Relaxed structures from a DFT study of Ti on Zn's site in ZnSe (F-43m)

They can include metastable forms and reference structures, such as a clean host or a free molecule. Learned potentials proposed many of the starting structures, and made any amorphous part.

A periodic cell (Se27TiZn26, charge +2), relaxed in r2SCAN:
54
Lattice="-8.4998 0 8.4998 0 8.4998 8.4998 -8.4998 8.4998 0" pbc="T T T"
Zn -2.888 2.894 0.075
Zn -5.613 5.624 0.058
Zn -5.663 2.847 2.839
Zn -2.843 5.67 2.844
Zn -2.884 0.077 2.887
Zn -0.072 2.893 2.885
Zn -8.439 5.617 2.889
Zn -5.624 8.456 2.875
Se -4.247 4.245 4.25
Se -7.084 7.088 4.263
Se -9.907 9.91 4.27
Zn -5.609 0.078 5.608
Zn -8.435 2.884 5.622
Zn -0.061 5.625 5.614
Zn -2.88 8.452 5.622
Zn -2.835 2.848 5.663
Zn -11.318 5.688 5.68
Zn -5.655 5.666 5.655
Zn -8.496 8.501 5.691
Zn -5.684 11.325 5.682
Se -7.09 4.269 7.087
Se -9.912 7.085 7.085
Se -4.264 7.089 7.087
Se -12.728 9.909 7.09
Se -7.085 9.914 7.086
Se -9.907 12.735 7.09
Zn -5.615 2.893 8.424
Zn -2.884 5.624 8.438
Zn -8.5 5.698 8.5
Zn -11.308 8.501 8.502
Zn -5.692 8.503 8.497
Zn -8.499 11.314 8.5
Ti -8.494 16.934 8.509
Se -9.912 4.269 9.913
Se -12.735 7.089 9.915
Se -7.085 7.085 9.914
Se -15.624 9.897 9.869
Se -9.912 9.912 9.914
Se -4.268 9.909 9.911
Se -12.753 12.746 9.929
Se -7.087 12.735 9.911
Se -9.931 15.585 9.925
Zn -5.682 5.686 11.317
Zn -8.502 8.502 11.307
Zn -11.318 11.324 11.314
Se -9.913 7.09 12.737
Se -7.091 9.909 12.732
Se -15.569 12.746 12.748
Se -12.748 15.571 12.748
Se -12.749 9.939 12.751
Se -9.932 12.74 12.756
Se -9.865 9.879 15.642
Se -12.745 12.743 15.568
Se -15.569 15.588 15.572

A periodic cell (Se27TiZn26, net moment 2 μB), relaxed in r2SCAN with forces of up to 0.18 eV/Å left:
54
Lattice="-8.4998 0 8.4998 0 8.4998 8.4998 -8.4998 8.4998 0" pbc="T T T"
Zn -5.666 2.839 2.834
Zn -2.853 0.009 2.853
Zn -8.495 5.648 2.86
Se -4.249 4.248 4.25
Se -7.08 7.082 4.253
Se -9.916 9.917 4.252
Zn -5.647 0.009 5.647
Zn -2.834 2.839 5.666
Zn -8.495 2.858 5.652
Zn -11.332 5.675 5.667
Zn -5.666 5.673 5.665
Zn -8.501 8.507 5.666
Se -7.081 4.253 7.083
Se -9.917 7.081 7.084
Se -4.253 7.081 7.082
Se -12.748 9.916 7.084
Se -7.082 9.915 7.083
Se -9.916 12.746 7.083
Zn -11.348 2.857 8.504
Zn -5.651 2.859 8.495
Zn -14.14 5.648 8.505
Zn -8.5 5.674 8.5
Zn -2.858 5.65 8.494
Zn -11.334 8.508 8.499
Zn -5.666 8.508 8.5
Zn -8.5 11.34 8.499
Ti -8.496 16.969 8.504
Se -9.917 4.253 9.918
Se -12.746 7.081 9.919
Se -7.081 7.082 9.918
Se -9.916 9.916 9.918
Se -4.251 9.916 9.919
Se -12.751 12.745 9.923
Se -7.081 12.746 9.919
Se -15.524 9.976 9.974
Se -9.985 15.509 9.987
Zn -8.504 2.859 11.348
Zn -11.334 5.674 11.333
Zn -5.668 5.674 11.331
Zn -8.499 8.508 11.333
Zn -11.332 11.338 11.331
Zn -14.145 8.504 11.353
Se -9.917 7.082 12.748
Se -7.082 9.916 12.75
Se -15.576 12.745 12.749
Se -12.749 15.578 12.75
Se -12.748 9.926 12.752
Se -9.924 12.743 12.754
Zn -8.505 5.65 14.141
Zn -11.352 8.503 14.148
Zn -14.168 11.338 14.168
Se -9.97 9.974 15.529
Se -15.511 15.509 15.514
Se -12.745 12.744 15.577

A periodic cell (Se27TiZn26, charge -2, net moment 2 μB), relaxed in r2SCAN with forces of up to 0.14 eV/Å left:
54
Lattice="-8.4998 0 8.4998 0 8.4998 8.4998 -8.4998 8.4998 0" pbc="T T T"
Se -4.275 4.264 4.226
Se -7.097 7.111 4.197
Se -9.932 9.924 4.228
Zn -8.522 2.919 5.641
Zn -5.707 5.708 5.643
Zn -8.499 8.514 5.645
Zn -2.852 2.846 5.65
Zn -1.93 7.607 6.568
Se -7.086 4.268 7.067
Se -4.357 7.037 7.104
Se -9.936 7.086 7.065
Se -12.773 9.924 7.069
Se -7.086 9.93 7.061
Se -9.934 12.718 7.067
Zn -5.71 2.837 8.513
Zn -11.357 2.919 8.475
Zn -8.511 5.675 8.491
Zn -2.873 5.68 8.493
Zn -11.357 8.513 8.502
Zn -5.683 8.503 8.476
Zn -8.524 11.332 8.479
Se -9.933 4.266 9.915
Se -12.805 7.113 9.906
Se -7.09 7.087 9.908
Se -15.628 9.9 9.874
Se -9.941 9.929 9.915
Se -4.264 9.936 9.893
Se -12.766 12.706 9.917
Se -7.109 12.773 9.891
Se -10.008 15.541 9.973
Zn -8.488 2.837 11.293
Zn -5.69 5.635 11.31
Zn -11.359 5.707 11.293
Zn -8.522 8.503 11.315
Zn -2.863 8.5 11.329
Zn -5.694 11.348 11.304
Zn -8.545 14.201 11.318
Zn -14.144 8.647 11.36
Zn -11.441 11.263 11.407
Se -9.894 7.037 12.639
Se -7.105 9.936 12.735
Se -15.582 12.707 12.735
Se -9.954 12.766 12.695
Se -12.778 15.586 12.723
Se -12.658 9.783 12.845
Zn -8.509 5.68 14.127
Zn -5.673 8.5 14.138
Zn -14.095 11.265 14.061
Zn -11.357 14.161 14.143
Se -10.093 10.177 15.403
Se -12.804 12.768 15.549
Se -15.529 15.541 15.492
Ti -8.72 8.506 16.78
Zn -14.183 14.203 16.955

A periodic cell (Se27TiZn26, charge -1, net moment 3 μB), relaxed in r2SCAN with forces of up to 0.16 eV/Å left:
54
Lattice="-8.4998 0 8.4998 0 8.4998 8.4998 -8.4998 8.4998 0" pbc="T T T"
Zn -5.666 2.835 2.833
Zn -8.499 5.654 2.852
Zn -5.636 8.5 2.864
Se -9.918 9.913 4.25
Se -4.249 4.246 4.25
Se -7.08 7.077 4.255
Zn -2.861 8.492 5.637
Zn -2.834 2.837 5.666
Zn -11.333 5.67 5.667
Zn -5.67 5.669 5.668
Zn -8.498 8.507 5.663
Se -7.081 4.242 7.085
Se -9.916 7.082 7.085
Se -4.254 7.074 7.085
Se -12.751 9.913 7.081
Se -7.083 9.916 7.083
Se -9.918 12.745 7.081
Ti -8.513 0.045 8.487
Zn -14.149 5.654 8.499
Zn -8.501 5.669 8.498
Zn -2.844 5.659 8.505
Zn -11.337 8.508 8.501
Zn -5.664 8.509 8.498
Zn -8.499 11.342 8.501
Zn -14.147 11.351 8.507
Zn -2.858 11.354 8.498
Se -9.914 4.242 9.918
Se -12.745 7.077 9.919
Se -7.083 7.081 9.916
Se -9.916 9.916 9.917
Se -4.247 9.91 9.923
Se -12.747 12.749 9.924
Se -7.078 12.745 9.921
Se -15.511 9.971 9.988
Se -9.951 15.529 9.959
Zn -11.331 5.67 11.33
Zn -5.666 5.673 11.333
Zn -8.501 8.509 11.335
Zn -11.333 11.337 11.338
Zn -11.336 16.985 11.339
Zn -16.993 11.351 11.354
Se -9.914 7.074 12.745
Se -12.745 9.929 12.754
Se -7.077 9.91 12.752
Se -15.575 12.75 12.752
Se -9.925 12.749 12.751
Se -12.749 15.579 12.751
Zn -8.501 11.355 14.14
Zn -8.495 5.659 14.155
Zn -14.162 11.337 14.166
Zn -14.161 16.985 14.163
Se -9.999 9.986 15.499
Se -15.541 15.53 15.549
Se -12.748 12.749 15.576

A periodic cell (Se27TiZn26, charge +1, net moment 1 μB), relaxed in r2SCAN with forces of up to 0.13 eV/Å left:
54
Lattice="-8.4998 0 8.4998 0 8.4998 8.4998 -8.4998 8.4998 0" pbc="T T T"
Zn -2.864 2.877 0.041
Zn -5.616 5.629 0.031
Zn -5.672 2.852 2.837
Zn -2.876 0.054 2.873
Zn -0.037 2.872 2.853
Zn -8.478 5.644 2.868
Zn -5.635 8.49 2.864
Se -4.25 4.254 4.246
Se -7.085 7.09 4.248
Se -9.911 9.922 4.257
Zn -5.626 0.052 5.619
Zn -8.471 2.87 5.641
Zn -0.032 5.651 5.631
Zn -2.87 8.483 5.632
Zn -2.836 2.851 5.66
Zn -11.329 5.687 5.67
Zn -5.667 5.676 5.654
Zn -8.501 8.508 5.674
Zn -5.68 11.338 5.671
Se -7.089 4.268 7.08
Se -9.919 7.088 7.082
Se -4.266 7.089 7.079
Se -12.742 9.92 7.082
Se -7.085 9.918 7.081
Se -9.91 12.746 7.081
Zn -5.642 2.88 8.454
Zn -2.885 5.632 8.453
Zn -8.502 5.693 8.498
Zn -11.326 8.51 8.497
Zn -5.681 8.511 8.499
Zn -8.5 11.332 8.498
Ti -8.503 16.952 8.499
Se -9.915 4.269 9.917
Se -12.747 7.091 9.917
Se -7.082 7.086 9.915
Se -15.553 9.93 9.912
Se -9.917 9.919 9.912
Se -4.265 9.921 9.918
Se -12.759 12.748 9.919
Se -7.089 12.752 9.915
Se -9.991 15.554 9.939
Zn -11.34 5.68 11.336
Zn -5.677 5.683 11.322
Zn -8.501 8.509 11.316
Zn -11.332 11.336 11.316
Se -9.914 7.092 12.742
Se -7.091 9.918 12.74
Se -15.582 12.749 12.744
Se -12.751 15.579 12.744
Se -12.749 9.938 12.752
Se -9.932 12.742 12.753
Se -9.95 9.928 15.581
Se -12.739 12.74 15.568
Se -15.513 15.558 15.556

A periodic cell (Se64TiZn63, charge +2), relaxed in r2SCAN:
128
Lattice="-11.333 0 11.333 0 11.333 11.333 -11.333 11.333 0" pbc="T T T"
Zn -5.667 5.67 0.016
Zn -2.899 2.902 0.074
Zn -8.438 8.442 0.062
Zn -8.485 5.655 2.849
Zn -5.652 8.489 2.849
Zn -2.897 0.072 2.897
Zn -5.685 2.854 2.851
Zn -0.071 2.902 2.897
Zn -2.851 5.69 2.851
Zn -11.269 8.44 2.897
Zn -8.441 11.274 2.892
Se -4.252 4.254 4.252
Se -7.082 7.083 4.251
Se -9.918 9.92 4.268
Se -12.746 12.748 4.27
Zn -8.484 2.854 5.65
Zn -5.666 0.019 5.666
Zn -2.85 2.855 5.683
Zn -11.318 5.668 5.667
Zn -5.667 5.672 5.666
Zn -0.016 5.67 5.665
Zn -14.162 8.507 5.683
Zn -8.485 8.488 5.682
Zn -2.85 8.489 5.65
Zn -11.332 11.335 5.707
Zn -5.668 11.321 5.666
Zn -8.506 14.164 5.681
Se -7.081 4.254 7.081
Se -9.918 7.088 7.086
Se -4.252 7.083 7.082
Se -12.752 9.917 7.091
Se -7.087 9.919 7.087
Se -15.58 12.751 7.085
Se -9.915 12.753 7.091
Se -12.749 15.581 7.086
Zn -8.435 0.074 8.433
Zn -11.266 2.899 8.437
Zn -0.064 8.441 8.437
Zn -2.895 11.271 8.439
Zn -5.649 2.855 8.482
Zn -14.161 5.685 8.505
Zn -8.484 5.689 8.482
Zn -2.849 5.656 8.483
Zn -16.983 8.508 8.504
Zn -11.328 8.511 8.505
Zn -5.684 8.488 8.483
Zn -14.161 11.343 8.505
Zn -8.507 11.331 8.505
Zn -11.339 14.164 8.506
Zn -5.683 14.164 8.505
Zn -8.505 16.987 8.503
Se -9.921 4.272 9.918
Se -12.752 7.094 9.914
Se -7.087 7.087 9.918
Se -15.575 9.917 9.914
Se -9.917 9.919 9.917
Se -4.269 9.92 9.918
Se -18.395 12.749 9.919
Se -12.748 12.75 9.918
Se -7.093 12.753 9.915
Se -15.58 15.581 9.917
Se -9.915 15.577 9.914
Se -12.747 18.399 9.919
Zn -8.437 2.903 11.259
Zn -11.334 5.713 11.332
Zn -5.667 5.67 11.316
Zn -2.896 8.441 11.269
Zn -14.162 8.511 11.338
Zn -8.505 8.51 11.327
Zn -16.959 11.336 11.334
Zn -11.333 11.336 11.333
Zn -5.709 11.335 11.331
Zn -14.16 14.165 11.326
Zn -8.507 14.165 11.339
Zn -11.334 16.963 11.333
Ti -11.332 22.654 11.335
Se -12.747 4.273 12.747
Se -15.58 7.089 12.748
Se -18.399 9.921 12.748
Se -12.749 9.919 12.749
Se -21.277 12.73 12.72
Se -9.918 12.75 12.748
Se -4.271 12.748 12.747
Se -7.087 15.581 12.749
Se -9.919 18.399 12.747
Se -12.737 21.268 12.736
Se -9.915 7.094 12.751
Se -7.091 9.916 12.752
Se -15.575 12.753 12.751
Se -18.417 15.583 12.755
Se -12.752 15.576 12.752
Se -15.583 18.416 12.757
Zn -8.506 5.686 14.159
Zn -11.339 8.511 14.16
Zn -5.683 8.508 14.161
Zn -14.161 11.332 14.159
Zn -8.506 11.343 14.16
Zn -16.985 14.164 14.16
Zn -11.328 14.164 14.159
Zn -14.163 16.986 14.162
Se -12.748 7.089 15.58
Se -15.58 9.919 15.579
Se -9.915 9.917 15.575
Se -18.417 12.758 15.582
Se -12.752 12.753 15.574
Se -7.086 12.75 15.581
Se -21.242 15.583 15.582
Se -15.584 15.582 15.584
Se -9.917 15.581 15.58
Se -18.417 18.416 15.582
Se -12.758 18.415 15.584
Se -15.583 21.243 15.584
Zn -8.505 8.508 16.982
Zn -11.335 11.335 16.958
Zn -14.162 14.164 16.984
Zn -17 17.003 16.999
Se -12.749 9.921 18.398
Se -9.922 12.749 18.396
Se -15.583 12.758 18.417
Se -18.415 15.582 18.415
Se -12.757 15.582 18.417
Se -21.242 18.416 18.415
Se -15.582 18.416 18.417
Se -18.416 21.243 18.415
Se -15.583 15.583 21.243
Se -18.416 18.416 21.242
Se -12.721 12.726 21.282
Se -21.262 21.269 21.262

A periodic cell (Se64TiZn63, net moment 2 μB), relaxed in r2SCAN with forces of up to 0.11 eV/Å left:
128
Lattice="-11.333 0 11.333 0 11.333 11.333 -11.333 11.333 0" pbc="T T T"
Zn -5.663 5.664 0.006
Zn -5.666 2.834 2.833
Zn -8.5 5.667 2.833
Zn -5.666 8.502 2.833
Zn -11.337 8.476 2.86
Se -4.249 4.248 4.249
Se -9.916 9.913 4.247
Se -12.751 12.749 4.245
Se -7.083 7.082 4.25
Zn -5.667 0.007 5.666
Zn -8.5 2.834 5.667
Zn -2.833 2.834 5.666
Zn -11.327 5.664 5.67
Zn -5.667 5.668 5.667
Zn -0.006 5.665 5.663
Zn -14.168 8.499 5.667
Zn -8.5 8.502 5.667
Zn -2.834 8.502 5.666
Zn -11.334 11.336 5.664
Zn -5.666 11.329 5.667
Se -7.084 4.248 7.084
Se -9.915 7.082 7.083
Se -4.25 7.082 7.084
Se -12.75 9.914 7.08
Se -7.083 9.914 7.084
Se -15.583 12.749 7.083
Se -9.916 12.748 7.081
Se -12.751 15.58 7.083
Zn -5.667 2.834 8.5
Zn -11.337 2.853 8.484
Zn -14.168 5.667 8.499
Zn -8.5 5.669 8.5
Zn -2.833 5.667 8.5
Zn -16.999 8.499 8.498
Zn -11.334 8.502 8.499
Zn -5.667 8.502 8.5
Zn -14.167 11.334 8.499
Zn -8.5 11.336 8.499
Zn -11.332 14.168 8.499
Se -9.915 4.247 9.916
Se -12.751 7.08 9.915
Se -7.083 7.082 9.915
Se -15.586 9.914 9.916
Se -9.916 9.914 9.916
Se -4.247 9.914 9.917
Se -18.42 12.749 9.915
Se -12.75 12.748 9.916
Se -7.081 12.748 9.916
Se -15.583 15.581 9.915
Se -9.916 15.584 9.916
Se -12.751 18.418 9.915
Zn -14.183 2.853 11.329
Zn -8.483 2.855 11.336
Zn -11.333 5.668 11.333
Zn -5.67 5.665 11.327
Zn -19.806 8.476 11.329
Zn -14.167 8.502 11.332
Zn -8.499 8.502 11.334
Zn -2.86 8.477 11.337
Zn -17.002 11.336 11.332
Zn -11.333 11.335 11.333
Zn -5.664 11.335 11.334
Zn -14.167 14.168 11.334
Zn -8.5 14.168 11.332
Zn -11.334 17.004 11.333
Ti -11.331 22.653 11.335
Se -12.75 4.247 12.751
Se -15.583 7.082 12.751
Se -9.915 7.08 12.751
Se -18.418 9.913 12.751
Se -12.75 9.914 12.75
Se -7.08 9.914 12.751
Se -15.585 12.748 12.75
Se -9.916 12.748 12.751
Se -4.245 12.748 12.751
Se -21.2 12.794 12.799
Se -18.404 15.592 12.752
Se -12.75 15.584 12.75
Se -7.083 15.58 12.751
Se -15.6 18.396 12.752
Se -9.915 18.417 12.752
Se -12.803 21.191 12.804
Zn -11.329 2.855 14.183
Zn -14.166 5.669 14.166
Zn -8.499 5.668 14.167
Zn -11.332 8.502 14.167
Zn -5.667 8.499 14.168
Zn -19.811 11.338 14.188
Zn -14.167 11.336 14.166
Zn -8.499 11.334 14.167
Zn -2.856 11.33 14.188
Zn -17 14.169 14.168
Zn -11.334 14.168 14.166
Zn -14.168 17 14.168
Se -12.751 7.082 15.583
Se -15.582 9.914 15.583
Se -9.915 9.914 15.586
Se -18.402 12.75 15.597
Se -12.75 12.748 15.586
Se -7.083 12.749 15.583
Se -21.247 15.592 15.595
Se -15.582 15.58 15.583
Se -9.915 15.58 15.583
Se -18.416 18.414 15.583
Se -12.751 18.396 15.601
Se -15.597 21.245 15.598
Zn -8.498 8.499 16.999
Zn -11.333 11.336 17.002
Zn -19.831 14.169 16.999
Zn -14.168 14.169 17
Zn -17 17.001 16.999
Se -12.75 9.913 18.419
Se -9.915 12.749 18.421
Se -15.595 12.75 18.404
Se -18.416 15.58 18.417
Se -12.752 15.59 18.406
Se -21.247 18.396 18.399
Se -15.582 18.413 18.417
Se -18.401 21.245 18.402
Zn -11.329 8.476 19.806
Zn -14.187 11.338 19.813
Zn -17 14.169 19.831
Zn -19.831 17 19.831
Zn -19.811 22.663 19.811
Se -12.797 12.792 21.203
Se -15.593 15.59 21.248
Se -18.399 18.395 21.248
Se -21.195 21.191 21.196

A periodic cell (Se64TiZn63, charge +1, net moment 1 μB), relaxed in r2SCAN:
128
Lattice="-11.333 0 11.333 0 11.333 11.333 -11.333 11.333 0" pbc="T T T"
Zn -2.863 2.863 0.029
Zn -5.665 5.666 0.01
Zn -8.465 8.468 0.028
Zn -5.676 2.845 2.839
Zn -8.494 5.664 2.839
Zn -2.841 5.675 2.839
Zn -5.66 8.494 2.838
Zn -2.879 0.037 2.881
Zn -0.034 2.872 2.873
Zn -11.301 8.458 2.882
Zn -8.461 11.305 2.876
Se -4.253 4.252 4.25
Se -7.083 7.083 4.249
Se -9.914 9.911 4.265
Se -12.753 12.754 4.266
Zn -5.667 0.012 5.666
Zn -8.491 2.848 5.655
Zn -2.845 2.848 5.678
Zn -11.326 5.665 5.669
Zn -5.668 5.67 5.666
Zn -0.009 5.666 5.664
Zn -14.166 8.504 5.677
Zn -8.492 8.491 5.678
Zn -2.844 8.491 5.654
Zn -11.334 11.334 5.683
Zn -5.668 11.323 5.666
Zn -8.503 14.166 5.675
Se -7.082 4.252 7.083
Se -9.919 7.082 7.087
Se -4.252 7.082 7.082
Se -12.75 9.916 7.085
Se -7.086 9.916 7.087
Se -9.918 12.75 7.085
Se -15.584 12.751 7.085
Se -12.749 15.584 7.086
Zn -8.456 0.039 8.451
Zn -5.66 2.845 8.493
Zn -11.303 2.871 8.46
Zn -14.163 5.675 8.501
Zn -8.495 5.674 8.493
Zn -2.842 5.663 8.493
Zn -16.99 8.506 8.501
Zn -11.332 8.507 8.501
Zn -5.677 8.493 8.493
Zn -0.036 8.458 8.451
Zn -14.164 11.339 8.5
Zn -8.506 11.333 8.501
Zn -2.874 11.303 8.457
Zn -11.337 14.165 8.501
Zn -5.675 14.164 8.501
Zn -8.505 16.992 8.501
Se -9.923 4.255 9.919
Se -12.751 7.087 9.914
Se -7.088 7.083 9.916
Se -15.578 9.917 9.914
Se -9.918 9.917 9.917
Se -4.26 9.919 9.918
Se -18.409 12.747 9.92
Se -12.75 12.749 9.916
Se -7.09 12.75 9.914
Se -15.581 15.582 9.916
Se -9.918 15.579 9.915
Se -12.747 18.41 9.919
Zn -8.472 2.865 11.302
Zn -11.334 5.691 11.333
Zn -5.67 5.666 11.322
Zn -14.164 8.506 11.335
Zn -8.505 8.505 11.33
Zn -2.871 8.467 11.302
Zn -16.979 11.335 11.333
Zn -11.334 11.336 11.333
Zn -5.69 11.335 11.333
Zn -14.164 14.166 11.329
Zn -8.505 14.166 11.335
Zn -11.334 16.982 11.333
Ti -11.33 22.644 11.336
Se -12.746 4.255 12.746
Se -15.58 7.084 12.75
Se -18.41 9.919 12.748
Se -12.75 9.917 12.749
Se -9.918 12.749 12.749
Se -4.259 12.746 12.746
Se -7.087 15.581 12.75
Se -9.92 18.412 12.747
Se -9.917 7.087 12.752
Se -7.09 9.916 12.752
Se -15.578 12.75 12.751
Se -21.24 12.752 12.786
Se -18.419 15.58 12.754
Se -12.75 15.578 12.75
Se -15.587 18.413 12.755
Se -12.77 21.235 12.799
Zn -8.505 5.675 14.164
Zn -11.337 8.506 14.164
Zn -5.678 8.505 14.164
Zn -14.163 11.333 14.164
Zn -8.505 11.339 14.165
Zn -16.993 14.164 14.164
Zn -11.331 14.165 14.164
Zn -14.164 16.992 14.164
Se -12.749 7.082 15.579
Se -15.582 9.915 15.579
Se -9.917 9.916 15.581
Se -12.75 12.75 15.581
Se -18.411 12.754 15.591
Se -7.084 12.75 15.581
Se -21.246 15.583 15.587
Se -15.585 15.582 15.582
Se -9.918 15.583 15.579
Se -18.417 18.413 15.581
Se -12.757 18.408 15.591
Se -15.59 21.243 15.59
Zn -8.502 8.503 16.988
Zn -11.334 11.335 16.981
Zn -14.166 14.165 16.99
Zn -17 17.001 16.999
Se -12.754 9.912 18.4
Se -15.59 12.753 18.409
Se -9.915 12.754 18.4
Se -18.416 15.582 18.417
Se -12.756 15.583 18.412
Se -21.245 18.409 18.408
Se -15.584 18.413 18.418
Se -18.41 21.244 18.408
Se -12.758 12.748 21.215
Se -15.583 15.58 21.244
Se -18.414 18.412 21.243
Se -21.232 21.235 21.198

A periodic cell (Se27TiZn26, charge +2), relaxed in HSE06:
54
Lattice="-8.4998 0 8.4998 0 8.4998 8.4998 -8.4998 8.4998 0" pbc="T T T"
Zn -2.888 2.894 0.078
Zn -5.608 5.617 0.065
Zn -5.663 2.848 2.838
Zn -2.842 5.67 2.843
Zn -2.892 0.082 2.892
Zn -0.075 2.895 2.887
Zn -8.435 5.614 2.893
Zn -5.618 8.447 2.882
Se -4.248 4.247 4.251
Se -7.086 7.089 4.263
Se -9.907 9.91 4.269
Zn -5.605 0.083 5.605
Zn -8.428 2.889 5.617
Zn -0.066 5.617 5.608
Zn -2.884 8.444 5.617
Zn -2.836 2.848 5.662
Zn -11.317 5.686 5.682
Zn -5.658 5.668 5.656
Zn -8.497 8.503 5.692
Zn -5.683 11.323 5.682
Se -7.088 4.268 7.087
Se -9.914 7.085 7.085
Se -4.264 7.089 7.087
Se -12.729 9.911 7.09
Se -7.085 9.914 7.086
Se -9.908 12.736 7.09
Zn -5.612 2.894 8.422
Zn -2.892 5.617 8.432
Zn -8.5 5.699 8.499
Zn -11.307 8.503 8.501
Zn -5.693 8.504 8.498
Zn -8.499 11.314 8.5
Ti -8.492 16.949 8.507
Se -9.911 4.269 9.912
Se -12.736 7.09 9.914
Se -7.084 7.085 9.915
Se -15.626 9.887 9.869
Se -9.913 9.914 9.914
Se -4.269 9.911 9.912
Se -12.751 12.743 9.93
Se -7.088 12.736 9.911
Se -9.915 15.596 9.911
Zn -5.682 5.686 11.316
Zn -8.502 8.504 11.306
Zn -11.318 11.323 11.317
Se -9.912 7.09 12.737
Se -7.09 9.911 12.732
Se -15.568 12.744 12.748
Se -12.748 15.567 12.75
Se -12.749 9.932 12.751
Se -9.93 12.741 12.755
Se -9.864 9.873 15.642
Se -12.745 12.743 15.569
Se -15.584 15.597 15.587

A periodic cell (Se27TiZn26, charge +1, net moment 1 μB), relaxed in HSE06:
54
Lattice="-8.4998 0 8.4998 0 8.4998 8.4998 -8.4998 8.4998 0" pbc="T T T"
Zn -2.859 2.869 0.035
Zn -5.62 5.636 0.035
Zn -5.674 2.854 2.837
Zn -2.877 0.055 2.868
Zn -0.034 2.871 2.853
Zn -8.48 5.648 2.862
Zn -5.639 8.486 2.857
Se -4.251 4.255 4.248
Se -7.091 7.092 4.247
Se -9.911 9.921 4.253
Zn -5.629 0.054 5.625
Zn -8.476 2.867 5.643
Zn -0.029 5.649 5.63
Zn -2.865 8.486 5.638
Zn -2.831 2.853 5.657
Zn -11.327 5.685 5.674
Zn -5.673 5.675 5.652
Zn -8.502 8.511 5.675
Zn -5.677 11.334 5.673
Se -7.092 4.263 7.079
Se -9.917 7.09 7.081
Se -4.268 7.089 7.075
Se -12.736 9.925 7.079
Se -7.087 9.919 7.083
Se -9.91 12.752 7.083
Zn -5.646 2.872 8.456
Zn -2.886 5.636 8.455
Zn -8.503 5.691 8.496
Zn -11.325 8.511 8.495
Zn -5.68 8.512 8.498
Zn -8.502 11.333 8.497
Ti -8.496 16.945 8.503
Se -9.913 4.264 9.914
Se -12.737 7.089 9.918
Se -7.087 7.09 9.913
Se -15.566 9.924 9.907
Se -9.916 9.92 9.911
Se -4.268 9.925 9.916
Se -12.759 12.746 9.92
Se -7.092 12.753 9.912
Se -9.983 15.565 9.932
Zn -11.334 5.676 11.339
Zn -5.678 5.685 11.319
Zn -8.503 8.511 11.318
Zn -11.33 11.334 11.318
Se -9.913 7.093 12.746
Se -12.751 9.932 12.748
Se -7.093 9.921 12.742
Se -15.575 12.749 12.745
Se -12.751 15.579 12.747
Se -9.93 12.747 12.75
Se -9.934 9.916 15.594
Se -12.743 12.744 15.573
Se -15.524 15.563 15.56

A periodic cell (Se27TiZn26, net moment 2 μB), relaxed in HSE06:
54
Lattice="-8.4998 0 8.4998 0 8.4998 8.4998 -8.4998 8.4998 0" pbc="T T T"
Zn -2.847 0.005 2.846
Zn -5.667 2.838 2.832
Zn -8.501 5.654 2.852
Se -7.082 7.082 4.247
Se -9.917 9.915 4.246
Se -4.249 4.249 4.251
Zn -5.653 0.005 5.653
Zn -8.501 2.848 5.66
Zn -2.832 2.838 5.667
Zn -11.33 5.675 5.67
Zn -5.667 5.675 5.667
Zn -8.501 8.508 5.662
Zn -5.67 11.336 5.669
Se -7.081 4.249 7.082
Se -9.913 7.086 7.085
Se -4.245 7.082 7.083
Se -12.752 9.916 7.082
Se -7.085 9.913 7.088
Se -9.917 12.754 7.083
Zn -11.34 2.849 8.5
Zn -5.659 2.85 8.499
Zn -14.147 5.654 8.499
Zn -8.5 5.671 8.499
Zn -2.853 5.655 8.501
Zn -11.337 8.508 8.498
Zn -5.663 8.507 8.501
Zn -8.5 11.344 8.499
Ti -8.495 16.969 8.504
Se -9.916 4.249 9.919
Se -12.752 7.082 9.918
Se -7.085 7.085 9.915
Se -9.912 9.913 9.914
Se -4.245 9.916 9.918
Se -12.753 12.744 9.92
Se -7.081 12.752 9.918
Se -15.54 9.96 9.959
Se -9.969 15.528 9.97
Zn -8.5 2.85 11.341
Zn -11.333 5.675 11.333
Zn -5.669 5.676 11.33
Zn -14.153 8.509 11.347
Zn -8.499 8.507 11.337
Zn -11.329 11.336 11.329
Se -15.578 12.744 12.746
Se -9.916 7.082 12.754
Se -12.748 9.923 12.751
Se -7.081 9.917 12.755
Se -9.919 12.743 12.755
Se -12.748 15.581 12.751
Zn -8.498 5.655 14.147
Zn -11.345 8.509 14.154
Se -9.955 9.956 15.546
Se -15.529 15.528 15.531
Se -12.744 12.742 15.58

A periodic cell (Se27TiZn26, charge -2, net moment 2 μB), relaxed in HSE06:
54
Lattice="-8.4998 0 8.4998 0 8.4998 8.4998 -8.4998 8.4998 0" pbc="T T T"
Se -4.275 4.257 4.226
Se -7.095 7.114 4.206
Se -9.934 9.929 4.23
Zn -8.53 2.915 5.644
Zn -5.706 5.699 5.64
Zn -8.504 8.515 5.646
Zn -2.852 2.847 5.651
Zn -1.938 7.598 6.56
Se -7.091 4.267 7.065
Se -4.373 7.047 7.103
Se -9.937 7.09 7.065
Se -12.772 9.928 7.067
Se -7.09 9.932 7.057
Se -9.934 12.717 7.067
Ti -0.198 8.481 8.303
Zn -5.705 2.844 8.513
Zn -11.354 2.914 8.468
Zn -8.514 5.676 8.487
Zn -2.869 5.688 8.475
Zn -11.356 8.515 8.498
Zn -5.689 8.513 8.48
Zn -8.525 11.328 8.476
Se -9.936 4.266 9.911
Se -12.796 7.114 9.907
Se -7.098 7.093 9.901
Se -15.628 9.908 9.874
Se -9.944 9.933 9.912
Se -4.261 9.94 9.895
Se -12.763 12.713 9.922
Se -7.11 12.767 9.89
Se -10.02 15.537 9.982
Zn -8.489 2.844 11.297
Zn -5.696 5.638 11.305
Zn -11.362 5.698 11.295
Zn -8.518 8.513 11.309
Zn -2.869 8.507 11.336
Zn -5.693 11.348 11.305
Zn -8.537 14.199 11.322
Zn -14.143 8.647 11.36
Zn -11.447 11.26 11.405
Se -9.895 7.046 12.623
Se -7.104 9.941 12.739
Se -15.578 12.713 12.738
Se -9.953 12.768 12.689
Se -12.774 15.575 12.726
Se -12.646 9.77 12.857
Zn -8.527 5.688 14.13
Zn -5.665 8.507 14.132
Zn -14.096 11.261 14.056
Zn -11.352 14.157 14.147
Se -10.08 10.148 15.418
Se -12.81 12.769 15.549
Se -15.521 15.537 15.481
Zn -14.179 14.2 16.964
